Relaxed structures from a DFT study of Fe on Ge's site in GeSe2 (I-42d)

They can include metastable forms and reference structures, such as a clean host or a free molecule. Learned potentials proposed many of the starting structures, and made any amorphous part.

A periodic cell (FeGe15Se32, charge -2, net moment 4 μB), relaxed in r2SCAN+rVV10 with forces of up to 0.16 eV/Å left:
48
Lattice="-11.5864 0 0 0 -11.5864 0 -5.7932 -5.7932 9.6418" pbc="T T T"
Ge -11.589 -5.797 0.013
Ge -5.798 -5.79 0.008
Se -1.465 -1.458 1.149
Se -10.143 -10.116 1.155
Se -4.339 -10.142 1.213
Se -7.234 -7.262 1.192
Se -10.18 -4.358 1.236
Se -4.362 -4.333 1.209
Se -7.219 -1.422 1.216
Se -1.424 -7.209 1.252
Ge -11.497 -8.7 2.371
Ge -5.791 -8.707 2.413
Ge -11.698 -2.876 2.353
Ge -5.796 -2.878 2.427
Se -10.147 -13.054 3.527
Se -4.332 -13.063 3.647
Se -13.019 -10.125 3.56
Se -7.251 -10.118 3.633
Se -4.344 -7.269 3.616
Se -7.238 -4.32 3.626
Se -10.137 -7.219 3.673
Se -13.018 -4.362 3.68
Ge -14.438 -8.708 4.794
Ge -8.674 -8.643 4.839
Ge -8.752 -2.886 4.792
Ge -14.483 -2.94 4.853
Se -13.008 -7.234 5.937
Se -13.043 -13.034 6.034
Se -7.288 -13.046 6.004
Se -10.12 -10.128 6.023
Se -4.316 -10.142 6.006
Se -10.172 -4.363 5.95
Se -7.251 -7.231 6.081
Se -4.313 -4.354 6.096
Ge -14.493 -11.595 7.231
Ge -8.685 -11.577 7.226
Ge -14.478 -5.891 7.271
Ge -8.677 -5.699 7.254
Se -13.003 -15.963 8.403
Se -15.943 -13.036 8.428
Se -7.225 -10.147 8.422
Se -10.164 -7.216 8.372
Se -7.274 -15.923 8.468
Se -10.12 -13.014 8.458
Se -13.053 -10.15 8.455
Se -15.911 -7.239 8.463
Ge -11.564 -5.79 9.62
Fe -5.792 -5.789 9.627

A periodic cell (FeGe15Se32, net moment 2 μB), relaxed in r2SCAN+rVV10 with forces of up to 0.13 eV/Å left:
48
Lattice="-11.5864 0 0 0 -11.5864 0 -5.7932 -5.7932 9.6418" pbc="T T T"
Ge -5.795 -11.582 0.005
Ge -0.002 -5.792 0.002
Se -10.259 -10.261 1.132
Se -1.344 -1.34 1.126
Se -4.359 -10.146 1.223
Se -7.212 -7.247 1.203
Se -1.454 -7.232 1.199
Se -10.137 -4.359 1.206
Se -4.37 -4.348 1.209
Se -7.222 -1.446 1.217
Ge -11.607 -8.713 2.369
Ge -5.794 -8.696 2.431
Ge -11.579 -2.874 2.363
Ge -5.784 -2.887 2.428
Se -10.117 -13.041 3.59
Se -4.3 -13.031 3.595
Se -13.042 -10.13 3.619
Se -7.262 -10.138 3.615
Se -10.146 -7.27 3.564
Se -4.348 -7.246 3.626
Se -13.015 -4.323 3.579
Se -7.222 -4.332 3.634
Ge -14.474 -8.682 4.829
Ge -8.699 -8.676 4.809
Ge -14.47 -2.91 4.808
Ge -8.704 -2.901 4.817
Se -13.048 -13.043 6.033
Se -10.121 -10.138 6.025
Se -4.327 -10.126 6.045
Se -13.031 -7.218 6.005
Se -7.283 -7.22 6.03
Se -10.157 -4.364 5.982
Se -4.306 -4.357 6.031
Se -7.265 -13.062 6.052
Ge -14.482 -11.595 7.242
Ge -8.691 -11.58 7.244
Ge -14.471 -5.811 7.268
Ge -8.712 -5.757 7.251
Se -15.945 -13.034 8.437
Se -10.126 -13.034 8.444
Se -13.039 -10.141 8.437
Se -7.221 -10.136 8.426
Se -13.036 -15.925 8.457
Se -7.289 -15.938 8.521
Se -15.881 -7.213 8.548
Se -10.129 -7.23 8.458
Fe -5.81 -5.79 9.52
Ge -11.586 -11.585 9.625

A periodic cell (FeGe15Se32, net moment 4 μB), relaxed in r2SCAN+rVV10:
48
Lattice="-11.5864 0 0 0 -11.5864 0 -5.7932 -5.7932 9.6418" pbc="T T T"
Ge -5.792 -11.577 0.012
Ge -5.797 -5.79 0.011
Se -10.163 -10.093 1.077
Se -1.447 -1.503 1.079
Se -4.341 -10.151 1.229
Se -7.237 -7.253 1.203
Se -1.451 -7.235 1.189
Se -10.161 -4.356 1.191
Se -4.346 -4.345 1.206
Se -7.231 -1.431 1.225
Ge -11.581 -8.701 2.354
Ge -5.79 -8.69 2.414
Ge -11.628 -2.906 2.364
Ge -5.781 -2.885 2.408
Se -10.152 -13.061 3.561
Se -4.289 -13.046 3.591
Se -13.024 -10.116 3.6
Se -7.249 -10.104 3.636
Se -10.186 -7.256 3.627
Se -4.34 -7.247 3.612
Se -13.023 -4.354 3.637
Se -7.225 -4.321 3.618
Ge -14.461 -8.674 4.818
Ge -8.708 -8.67 4.836
Ge -14.469 -2.916 4.834
Ge -8.715 -2.898 4.803
Se -7.263 -13.064 6.025
Se -13.037 -13.034 6.034
Se -10.141 -10.148 6.021
Se -4.325 -10.111 6.032
Se -13.019 -7.224 6.018
Se -7.274 -7.222 6.049
Se -10.145 -4.374 5.981
Se -4.322 -4.353 6.057
Ge -14.487 -11.588 7.232
Ge -8.687 -11.586 7.221
Ge -14.474 -5.809 7.269
Ge -8.696 -5.755 7.267
Se -13.019 -15.931 8.436
Se -15.939 -13.039 8.418
Se -10.131 -13.012 8.444
Se -13.037 -10.153 8.442
Se -7.224 -10.14 8.404
Se -10.144 -7.221 8.442
Se -7.271 -15.94 8.524
Se -15.854 -7.221 8.573
Ge -5.799 -11.593 9.62
Fe -5.801 -5.807 9.632

A periodic cell (FeGe15Se32, charge +2), relaxed in r2SCAN+rVV10:
48
Lattice="-11.5864 0 0 0 -11.5864 0 -5.7932 -5.7932 9.6418" pbc="T T T"
Ge -11.582 -5.821 0.03
Ge -5.792 -5.791 0.006
Fe -11.563 -0.036 0.018
Se -1.448 -7.375 1.147
Se -1.339 -1.322 1.146
Se -10.23 -10.366 1.197
Se -4.347 -10.142 1.191
Se -7.227 -7.243 1.213
Se -10.145 -4.329 1.204
Se -4.352 -4.339 1.205
Se -7.248 -1.437 1.181
Ge -5.779 -8.677 2.409
Ge -11.563 -2.895 2.446
Ge -5.788 -2.873 2.388
Ge -11.599 -8.747 2.455
Se -4.288 -13.008 3.546
Se -7.237 -10.129 3.602
Se -10.153 -7.282 3.609
Se -4.292 -7.267 3.6
Se -13.047 -4.333 3.597
Se -7.216 -4.313 3.618
Se -10.138 -13.019 3.671
Se -12.986 -10.198 3.722
Ge -8.655 -14.472 4.844
Ge -2.922 -14.475 4.81
Ge -14.479 -8.719 4.848
Ge -8.672 -8.694 4.829
Se -10.095 -10.148 6.041
Se -7.215 -7.198 5.983
Se -4.387 -4.385 5.952
Se -13.066 -13.073 6.059
Se -7.209 -13.092 6.12
Se -4.352 -10.122 6.08
Se -13.042 -7.256 6.064
Se -10.108 -4.328 6.059
Ge -14.503 -5.785 7.195
Ge -8.665 -5.793 7.235
Ge -14.489 -11.596 7.263
Ge -8.663 -11.585 7.268
Se -13.023 -10.151 8.428
Se -7.041 -16.044 8.539
Se -13.112 -15.933 8.468
Se -15.925 -13.048 8.47
Se -10.119 -13.024 8.457
Se -7.206 -10.141 8.478
Se -10.071 -7.222 8.493
Se -16.091 -7.149 8.467
Ge -11.595 -17.367 9.635

A periodic cell (FeGe15Se32, charge +2, net moment 2 μB), relaxed in r2SCAN+rVV10 with forces of up to 0.15 eV/Å left:
48
Lattice="-11.5864 0 0 0 -11.5864 0 -5.7932 -5.7932 9.6418" pbc="T T T"
Ge -11.573 -5.783 0.025
Ge -5.805 -5.792 0.002
Se -10.214 -10.207 1.139
Se -1.381 -1.383 1.148
Se -4.339 -10.167 1.192
Se -7.242 -7.25 1.201
Se -1.444 -7.295 1.168
Se -10.117 -4.3 1.184
Se -4.364 -4.343 1.208
Se -7.262 -1.423 1.174
Ge -11.616 -8.697 2.444
Ge -5.789 -8.695 2.383
Ge -11.555 -2.893 2.424
Ge -5.813 -2.877 2.378
Se -4.318 -12.998 3.541
Se -10.135 -13.025 3.643
Se -7.261 -10.142 3.577
Se -10.155 -7.261 3.613
Se -4.337 -7.265 3.602
Se -13.049 -4.338 3.567
Se -7.232 -4.307 3.628
Se -13.023 -10.154 3.658
Ge -8.678 -14.465 4.845
Ge -8.678 -8.699 4.821
Ge -2.909 -8.699 4.837
Ge -2.913 -2.88 4.774
Se -13.056 -13.059 6.021
Se -10.109 -10.15 6.029
Se -13.029 -7.236 6.024
Se -7.227 -7.22 5.992
Se -10.136 -4.334 6.046
Se -4.353 -4.346 5.977
Se -7.219 -13.084 6.112
Se -4.365 -10.125 6.06
Ge -14.492 -11.606 7.236
Ge -14.474 -5.761 7.184
Ge -8.694 -5.809 7.204
Ge -8.674 -11.576 7.266
Se -13.037 -10.16 8.418
Se -7.221 -15.985 8.543
Se -13.081 -15.922 8.453
Se -15.954 -13.034 8.452
Se -10.128 -13.021 8.451
Se -7.209 -10.125 8.458
Se -15.971 -7.182 8.468
Se -10.08 -7.235 8.477
Ge -11.595 -5.789 9.62
Fe -5.781 -5.802 9.615

A periodic cell (FeGe15Se32, charge -4, net moment 2 μB), relaxed in r2SCAN+rVV10 with forces of up to 0.13 eV/Å left:
48
Lattice="-11.5864 0 0 0 -11.5864 0 -5.7932 -5.7932 9.6418" pbc="T T T"
Ge -11.563 -5.795 0.002
Ge -5.801 -5.702 0.07
Se -1.273 -1.35 0.93
Se -10.211 -10.14 1.001
Se -4.324 -10.032 0.999
Se -7.276 -7.205 1.177
Se -1.419 -7.232 1.181
Se -7.09 -1.395 1.221
Se -10.17 -4.468 1.33
Se -4.305 -4.335 1.298
Ge -11.492 -8.762 2.287
Ge -5.879 -8.782 2.319
Ge -11.689 -2.799 2.299
Ge -5.605 -2.71 2.504
Se -10.043 -12.997 3.444
Se -13.071 -10.175 3.443
Se -4.395 -7.349 3.506
Se -4.138 -12.911 3.63
Se -7.34 -10.167 3.604
Se -10.2 -7.264 3.687
Se -7.08 -4.195 3.669
Se -13.013 -4.1 3.716
Ge -2.864 -8.74 4.692
Ge -8.718 -14.433 4.761
Ge -8.7 -8.658 4.829
Ge -14.588 -14.498 5.22
Se -13.098 -7.147 5.748
Se -10.156 -4.362 5.856
Se -12.946 -12.77 5.983
Se -10.121 -10.163 6.033
Se -7.21 -7.203 5.976
Se -7.282 -13.069 6.085
Se -4.295 -10.045 6.057
Se -4.976 -4.948 6.981
Ge -14.403 -11.482 7.247
Ge -8.718 -5.755 7.188
Ge -8.668 -11.555 7.271
Ge -14.612 -6.173 7.38
Se -10.258 -7.301 8.2
Se -13.061 -16.094 8.26
Se -15.892 -12.978 8.361
Se -7.2 -10.098 8.436
Se -10.121 -12.945 8.524
Se -13.062 -10.019 8.58
Se -7.595 -16.036 8.714
Se -15.6 -7.54 8.958
Fe -5.627 -5.819 9.118
Ge -11.526 -5.793 9.499

A periodic cell (FeGe15Se32, charge -4, net moment 4 μB), relaxed in r2SCAN+rVV10 with forces of up to 0.16 eV/Å left:
48
Lattice="-11.5864 0 0 0 -11.5864 0 -5.7932 -5.7932 9.6418" pbc="T T T"
Ge -5.782 -5.699 0.028
Se -1.251 -1.357 0.955
Se -10.213 -10.097 1.064
Se -4.283 -9.925 1.071
Se -1.573 -7.361 1.155
Se -7.239 -7.184 1.189
Se -7.146 -1.443 1.242
Se -10.131 -4.41 1.268
Se -4.312 -4.341 1.283
Ge -11.62 -8.765 2.279
Ge -11.637 -2.837 2.287
Ge -5.813 -8.681 2.377
Ge -5.643 -2.751 2.502
Se -10.058 -13.013 3.482
Se -4.158 -12.948 3.598
Se -13.059 -10.167 3.577
Se -7.283 -10.114 3.588
Se -10.254 -7.273 3.6
Se -4.403 -7.247 3.638
Se -13.012 -4.171 3.627
Se -7.063 -4.241 3.716
Ge -8.745 -8.657 4.77
Ge -2.88 -8.696 4.765
Ge -8.712 -2.867 4.771
Ge -14.563 -14.556 5.147
Se -13.088 -7.117 5.832
Se -10.181 -4.387 5.841
Se -12.904 -12.841 5.874
Se -7.282 -7.185 5.932
Se -10.135 -10.158 5.982
Se -7.289 -13.039 6.059
Se -4.268 -10.082 6.079
Se -4.918 -4.917 6.991
Ge -14.354 -11.574 7.188
Ge -8.776 -5.778 7.19
Ge -8.663 -11.517 7.252
Ge -14.545 -6.096 7.452
Se -15.805 -13.046 8.297
Se -10.243 -7.296 8.28
Se -13.053 -16.033 8.373
Se -7.222 -10.082 8.426
Se -10.128 -12.946 8.463
Se -13.035 -10.054 8.489
Se -7.611 -15.977 8.599
Se -15.606 -7.526 8.94
Fe -5.644 -5.813 9.149
Ge -11.513 -17.357 9.617
Ge -17.369 -11.66 9.636

A periodic cell (FeGe15Se32, charge -3, net moment 3 μB), relaxed in r2SCAN+rVV10 with forces of up to 0.16 eV/Å left:
48
Lattice="-11.5864 0 0 0 -11.5864 0 -5.7932 -5.7932 9.6418" pbc="T T T"
Ge -5.794 -5.705 0.048
Se -1.266 -1.339 0.945
Se -10.163 -10.101 1.053
Se -4.338 -10.021 1.062
Se -1.423 -7.261 1.155
Se -7.269 -7.204 1.167
Se -7.103 -1.394 1.233
Se -10.173 -4.472 1.306
Se -4.31 -4.33 1.276
Ge -11.535 -8.771 2.295
Ge -5.86 -8.725 2.342
Ge -11.672 -2.821 2.306
Ge -5.626 -2.737 2.494
Se -10.044 -13.011 3.448
Se -13.061 -10.172 3.494
Se -4.373 -7.303 3.525
Se -4.144 -12.931 3.593
Se -7.288 -10.141 3.608
Se -10.217 -7.288 3.643
Se -7.077 -4.227 3.671
Se -13.018 -4.126 3.689
Ge -2.868 -8.714 4.718
Ge -8.712 -8.673 4.81
Ge -8.709 -2.864 4.753
Ge -14.618 -14.526 5.173
Se -13.096 -7.126 5.794
Se -10.157 -4.381 5.846
Se -12.979 -12.814 5.963
Se -10.123 -10.157 6.028
Se -7.248 -7.198 5.964
Se -7.288 -13.058 6.058
Se -4.295 -10.042 6.051
Se -4.944 -4.931 7.017
Ge -14.412 -11.501 7.231
Ge -8.737 -5.759 7.183
Ge -8.67 -11.556 7.259
Ge -14.567 -6.134 7.417
Se -13.051 -16.064 8.315
Se -10.235 -7.286 8.256
Se -15.886 -13.002 8.354
Se -7.195 -10.112 8.433
Se -10.133 -12.955 8.49
Se -13.054 -10.038 8.539
Se -7.591 -15.979 8.634
Se -15.632 -7.535 8.941
Fe -5.636 -5.818 9.167
Ge -11.523 -5.783 9.548
Ge -17.35 -11.608 9.623

A periodic cell (FeGe15Se32, charge -1, net moment 3 μB), relaxed in r2SCAN+rVV10 with forces of up to 0.11 eV/Å left:
48
Lattice="-11.5864 0 0 0 -11.5864 0 -5.7932 -5.7932 9.6418" pbc="T T T"
Ge -5.789 -11.578 0.004
Ge -5.793 -5.791 0.011
Se -10.159 -10.091 1.062
Se -1.447 -1.489 1.069
Se -4.354 -10.155 1.243
Se -7.23 -7.253 1.205
Se -1.455 -7.211 1.205
Se -10.154 -4.377 1.204
Se -4.352 -4.342 1.209
Se -7.212 -1.435 1.235
Ge -11.544 -8.69 2.321
Ge -11.656 -2.902 2.322
Ge -5.797 -8.697 2.429
Ge -5.779 -2.89 2.432
Se -10.156 -13.077 3.537
Se -4.306 -13.053 3.627
Se -13.016 -10.093 3.571
Se -7.254 -10.114 3.646
Se -4.342 -7.256 3.622
Se -10.172 -7.238 3.629
Se -13.009 -4.352 3.649
Se -7.227 -4.331 3.628
Ge -14.44 -8.675 4.817
Ge -8.71 -8.656 4.826
Ge -14.468 -2.931 4.84
Ge -8.733 -2.902 4.796
Se -7.274 -13.061 6.01
Se -13.034 -13.034 6.03
Se -10.135 -10.145 6.017
Se -4.32 -10.115 6.013
Se -13.007 -7.217 5.996
Se -10.153 -4.372 5.977
Se -7.301 -7.223 6.071
Se -4.297 -4.36 6.085
Ge -14.483 -11.58 7.216
Ge -8.691 -11.592 7.215
Ge -14.467 -5.847 7.305
Ge -8.703 -5.727 7.3
Se -12.998 -15.928 8.425
Se -15.94 -13.02 8.404
Se -13.04 -10.154 8.448
Se -7.228 -10.15 8.396
Se -10.165 -7.232 8.428
Se -7.279 -15.937 8.539
Se -10.129 -13.017 8.451
Se -15.876 -7.223 8.564
Ge -5.801 -11.591 9.627
Fe -5.8 -5.797 9.627

A periodic cell (FeGe15Se32, charge -1, net moment 5 μB), relaxed in r2SCAN+rVV10:
48
Lattice="-11.5864 0 0 0 -11.5864 0 -5.7932 -5.7932 9.6418" pbc="T T T"
Ge -5.798 -5.792 0.002
Se -10.147 -10.104 1.166
Se -4.357 -10.15 1.227
Se -7.232 -7.258 1.196
Se -1.43 -7.233 1.218
Se -10.176 -4.349 1.209
Se -4.362 -4.339 1.205
Se -1.459 -1.466 1.158
Se -7.216 -1.441 1.214
Ge -11.54 -8.699 2.383
Ge -5.792 -8.691 2.423
Ge -11.657 -2.882 2.369
Ge -5.791 -2.892 2.429
Se -10.145 -13.047 3.547
Se -4.336 -13.054 3.641
Se -13.026 -10.13 3.575
Se -7.247 -10.112 3.639
Se -4.334 -7.253 3.615
Se -13.02 -4.357 3.645
Se -7.241 -4.336 3.62
Se -10.162 -7.232 3.652
Ge -14.444 -8.692 4.803
Ge -8.69 -8.655 4.835
Ge -14.481 -2.93 4.832
Ge -8.73 -2.891 4.79
Se -13.046 -13.044 6.029
Se -7.283 -13.044 6.005
Se -10.129 -10.133 6.023
Se -4.313 -10.134 6.006
Se -13.023 -7.218 5.982
Se -10.148 -4.361 5.977
Se -7.26 -7.234 6.068
Se -4.324 -4.35 6.071
Ge -14.483 -11.59 7.226
Ge -8.695 -11.584 7.225
Ge -14.481 -5.839 7.26
Ge -8.678 -5.729 7.256
Se -13.016 -15.944 8.42
Se -15.941 -13.029 8.417
Se -13.046 -10.147 8.448
Se -7.233 -10.149 8.414
Se -10.136 -7.219 8.416
Se -7.252 -15.928 8.457
Se -10.127 -13.024 8.453
Se -15.878 -7.24 8.476
Ge -5.799 -11.591 9.635
Ge -11.578 -5.791 9.631
Fe -5.787 -5.8 9.631

A periodic cell (FeGe15Se32, charge +1, net moment 1 μB), relaxed in r2SCAN+rVV10 with forces of up to 0.10 eV/Å left:
48
Lattice="-11.5864 0 0 0 -11.5864 0 -5.7932 -5.7932 9.6418" pbc="T T T"
Ge -5.799 -11.582 0.004
Ge -5.797 -5.792 0.007
Se -10.262 -10.291 1.146
Se -1.345 -1.33 1.132
Se -4.34 -10.152 1.205
Se -7.234 -7.253 1.204
Se -1.45 -7.282 1.154
Se -10.136 -4.307 1.158
Se -4.36 -4.341 1.21
Se -7.255 -1.434 1.193
Ge -11.62 -8.709 2.407
Ge -5.784 -8.689 2.404
Ge -11.558 -2.881 2.399
Ge -5.799 -2.875 2.394
Se -4.287 -13.021 3.546
Se -10.119 -13.033 3.629
Se -13.038 -10.144 3.65
Se -7.254 -10.13 3.592
Se -10.157 -7.267 3.577
Se -4.335 -7.255 3.613
Se -13.019 -4.329 3.576
Se -7.22 -4.315 3.629
Ge -8.687 -14.482 4.838
Ge -14.484 -8.684 4.84
Ge -8.7 -8.691 4.802
Ge -2.887 -2.888 4.788
Se -13.045 -13.044 6.027
Se -10.122 -10.147 6.018
Se -7.255 -7.232 5.991
Se -4.346 -4.327 5.981
Se -7.242 -13.083 6.091
Se -4.339 -10.11 6.07
Se -13.05 -7.227 6.053
Se -10.127 -4.348 6.052
Ge -14.485 -11.602 7.241
Ge -8.679 -11.573 7.244
Ge -14.499 -5.761 7.217
Ge -8.686 -5.808 7.234
Se -15.944 -13.043 8.441
Se -10.125 -13.01 8.446
Se -13.037 -10.159 8.435
Se -7.223 -10.124 8.44
Se -7.121 -16.039 8.522
Se -13.08 -15.932 8.478
Se -10.103 -7.235 8.481
Se -16.071 -7.131 8.456
Ge -5.789 -11.583 9.636
Fe -5.793 -5.81 9.629

A periodic cell (FeGe15Se32, charge +1, net moment 3 μB), relaxed in r2SCAN+rVV10:
48
Lattice="-11.5864 0 0 0 -11.5864 0 -5.7932 -5.7932 9.6418" pbc="T T T"
Ge -5.792 -11.575 0.007
Ge -11.586 -5.797 0.007
Ge -5.802 -5.792 0.029
Se -10.192 -10.238 1.125
Se -1.408 -1.374 1.092
Se -4.34 -10.156 1.227
Se -7.228 -7.263 1.232
Se -1.441 -7.274 1.187
Se -10.15 -4.317 1.183
Se -4.362 -4.343 1.232
Se -7.238 -1.432 1.205
Ge -11.603 -8.745 2.376
Ge -5.78 -8.705 2.437
Ge -11.587 -2.854 2.363
Ge -5.796 -2.872 2.419
Se -10.139 -13.009 3.589
Se -4.33 -12.996 3.599
Se -13.027 -10.167 3.627
Se -7.226 -10.16 3.64
Se -10.145 -7.304 3.567
Se -4.334 -7.25 3.631
Se -13.051 -4.297 3.556
Se -7.229 -4.32 3.631
Ge -2.893 -14.453 4.8
Ge -14.45 -8.682 4.822
Ge -8.691 -8.718 4.814
Ge -8.729 -2.9 4.798
Se -10.189 -4.377 5.946
Se -13.045 -13.03 6.04
Se -10.124 -10.161 6.035
Se -12.991 -7.207 5.988
Se -7.281 -7.223 6.006
Se -4.307 -4.344 6.01
Se -7.284 -13.12 6.104
Se -4.31 -10.086 6.084
Ge -14.436 -5.771 7.214
Ge -8.743 -5.781 7.191
Ge -14.481 -11.595 7.271
Ge -8.699 -11.592 7.278
Se -13.025 -15.91 8.447
Se -15.951 -13.047 8.444
Se -7.213 -10.135 8.43
Se -7.333 -15.947 8.489
Se -10.135 -13.033 8.483
Se -13.038 -10.145 8.464
Se -15.836 -7.182 8.526
Se -10.102 -7.234 8.48
Fe -5.811 -5.781 9.515

A periodic cell (FeGe31Se64, charge -2, net moment 4 μB), relaxed in r2SCAN+rVV10:
96
Lattice="0 -11.5864 -9.6418 -11.5864 0 -9.6418 11.5864 0 -9.6418" pbc="T T T"
Se -1.439 -10.107 -25.368
Ge -2.866 -8.703 -24.137
Se -4.321 -10.115 -22.894
Se 1.472 -10.134 -22.917
Se -1.464 -7.236 -22.906
Ge 2.897 -11.584 -21.708
Se -7.21 -10.169 -20.553
Se 4.323 -10.152 -20.475
Se -1.446 -10.149 -20.496
Se -4.349 -7.228 -20.503
Se 1.434 -7.224 -20.512
Se -1.456 -4.343 -20.483
Ge -5.805 -11.579 -19.302
Ge 0.005 -5.781 -19.283
Se -10.128 -10.107 -18.112
Se -4.367 -10.146 -18.071
Se 1.434 -10.137 -18.082
Se 7.242 -10.134 -18.101
Se -7.235 -7.254 -18.11
Se -1.43 -7.261 -18.104
Se 4.366 -7.24 -18.076
Se -4.352 -4.325 -18.113
Se -1.462 -1.475 -18.112
Se 1.409 -4.373 -18.03
Ge -11.48 -8.697 -16.909
Ge -5.799 -8.682 -16.877
Ge 0.001 -8.686 -16.867
Ge 5.805 -8.7 -16.878
Ge -5.788 -2.901 -16.878
Ge -0.109 -2.887 -16.913
Se -7.243 -10.106 -15.661
Se -1.449 -10.115 -15.664
Se 4.353 -10.129 -15.672
Se 1.473 -7.257 -15.683
Se 7.237 -7.254 -15.662
Se -4.332 -7.232 -15.716
Se -7.257 -4.35 -15.717
Se 4.345 -4.332 -15.666
Se -4.347 -1.478 -15.658
Se 1.435 -1.48 -15.726
Se -10.176 -7.198 -15.571
Se -1.417 -4.385 -15.578
Ge -8.691 -8.653 -14.471
Ge -2.93 -8.688 -14.471
Ge -8.654 -2.894 -14.468
Ge -2.896 -2.929 -14.471
Ge 2.864 -2.883 -14.496
Ge 2.888 -8.717 -14.448
Se -4.382 -10.171 -13.366
Se -7.203 -1.411 -13.363
Se -1.484 -7.236 -13.279
Se 4.331 -7.231 -13.278
Se 7.256 -4.352 -13.277
Se -10.101 -4.344 -13.274
Se 1.462 -4.348 -13.262
Se 4.321 -1.467 -13.259
Se -1.472 -1.447 -13.277
Se 1.486 -10.139 -13.21
Se -7.238 -7.254 -13.221
Se -4.348 -4.326 -13.217
Ge -8.682 -5.787 -12.051
Ge -2.904 -5.797 -12.052
Ge 2.89 -5.8 -12.055
Ge 8.695 -5.785 -12.055
Ge -2.898 -0.002 -12.062
Ge -2.889 -11.483 -12.028
Ge -8.697 -0.102 -12.024
Se -1.439 -4.361 -10.865
Se 4.345 -4.357 -10.858
Se 1.445 -1.435 -10.858
Se 7.209 -1.415 -10.918
Se -1.48 -10.122 -10.834
Se -4.327 -7.241 -10.825
Se 1.452 -7.242 -10.843
Se -7.262 -4.345 -10.82
Se -10.111 -1.458 -10.834
Se -4.325 -1.435 -10.832
Fe -0.001 -11.583 -9.652
Ge -5.792 -5.794 -9.653
Ge 5.807 -0.006 -9.663
Ge -0.005 -5.804 -9.64
Ge 5.794 -5.791 -9.648
Ge 0.001 0.001 -9.648
Se 1.431 -4.323 -8.463
Se -7.241 -1.448 -8.454
Se -1.41 -7.208 -8.383
Se -4.364 -4.346 -8.436
Se -1.431 -1.444 -8.435
Se 4.367 -1.434 -8.428
Ge -5.805 -2.889 -7.237
Ge 0.002 -2.899 -7.224
Se -1.472 -4.328 -6.043
Se -4.354 -1.46 -6.029
Se 1.449 -1.468 -6.017
Ge -2.885 -2.869 -4.806
Se -1.484 -1.442 -3.573

A periodic cell (FeGe31Se64, net moment 4 μB), relaxed in r2SCAN+rVV10:
96
Lattice="0 -11.5864 -9.6418 -11.5864 0 -9.6418 11.5864 0 -9.6418" pbc="T T T"
Se -1.438 -10.134 -25.36
Ge -2.871 -8.701 -24.125
Ge 2.879 -8.685 -24.113
Se -4.317 -10.137 -22.913
Se 1.446 -10.142 -22.911
Se -1.455 -7.24 -22.911
Ge 2.889 -5.795 -21.694
Ge 8.685 -11.563 -21.649
Se -7.214 -10.148 -20.497
Se -1.447 -10.148 -20.491
Se 4.327 -10.144 -20.495
Se -4.353 -7.232 -20.497
Se 1.443 -7.245 -20.505
Se -1.443 -4.368 -20.507
Ge -5.776 -11.584 -19.283
Ge 5.772 -11.585 -19.289
Ge -0.004 -5.812 -19.296
Se -10.158 -10.1 -18.205
Se -1.436 -1.492 -18.205
Se -4.348 -10.134 -18.073
Se 1.436 -10.14 -18.081
Se 7.218 -10.149 -18.075
Se -1.441 -7.252 -18.081
Se -7.231 -7.239 -18.082
Se 4.356 -7.239 -18.075
Se 1.43 -4.375 -18.081
Se -4.362 -4.335 -18.089
Ge -5.797 -8.692 -16.877
Ge -0.003 -8.697 -16.872
Ge 5.788 -8.69 -16.868
Ge -0.026 -2.897 -16.929
Ge 5.796 -2.897 -16.867
Se -7.269 -10.128 -15.689
Se -1.448 -10.135 -15.663
Se 4.343 -10.136 -15.668
Se -10.164 -7.252 -15.664
Se -4.355 -7.254 -15.664
Se 1.443 -7.27 -15.654
Se 7.248 -7.261 -15.668
Se -7.242 -4.329 -15.668
Se -1.434 -4.34 -15.665
Se 4.33 -4.326 -15.675
Se -4.329 -1.455 -15.682
Se 1.419 -1.455 -15.71
Ge -2.906 -8.701 -14.465
Ge 2.887 -8.717 -14.451
Ge -2.888 -2.901 -14.473
Ge 2.863 -2.886 -14.488
Se -4.343 -10.149 -13.267
Se -1.466 -7.256 -13.251
Se -7.261 -7.233 -13.273
Se 4.321 -7.246 -13.265
Se -4.332 -4.346 -13.263
Se 1.45 -4.342 -13.265
Se 7.26 -4.332 -13.261
Se -7.249 -1.432 -13.266
Se -1.458 -1.446 -13.268
Se 4.31 -1.447 -13.281
Se 1.457 -10.157 -13.221
Se -10.129 -4.321 -13.244
Ge 2.893 -5.787 -12.06
Ge 8.684 -5.8 -12.063
Ge -2.892 -0.001 -12.055
Ge 2.885 0 -12.061
Ge -2.899 -5.793 -12.047
Ge -8.69 -0.021 -12.004
Se 1.433 -7.223 -10.863
Se 4.341 -4.352 -10.853
Se -1.455 -4.344 -10.853
Se -4.338 -1.441 -10.852
Se 1.441 -1.44 -10.855
Se 7.207 -1.435 -10.862
Se -4.348 -7.233 -10.846
Se -7.254 -4.358 -10.841
Se -1.495 -10.15 -10.733
Se -10.095 -1.437 -10.731
Ge -0.004 -5.779 -9.65
Ge -5.796 -5.793 -9.644
Ge 5.79 -5.79 -9.648
Ge 0 0 -9.645
Se -1.442 -7.213 -8.436
Se -4.36 -4.346 -8.437
Se 1.434 -4.336 -8.438
Se -7.22 -1.435 -8.426
Se -1.436 -1.443 -8.434
Se 4.345 -1.444 -8.432
Ge 0.014 -8.694 -7.288
Ge -0.002 -2.892 -7.226
Ge 5.79 -2.889 -7.234
Se -1.453 -4.32 -6.015
Se 1.442 -1.452 -6.019
Se -4.349 -1.449 -6.022
Ge -2.889 -2.868 -4.809
Ge 2.902 -2.883 -4.819
Se -1.461 -1.427 -3.583
Fe -0.003 -0.004 -0.012
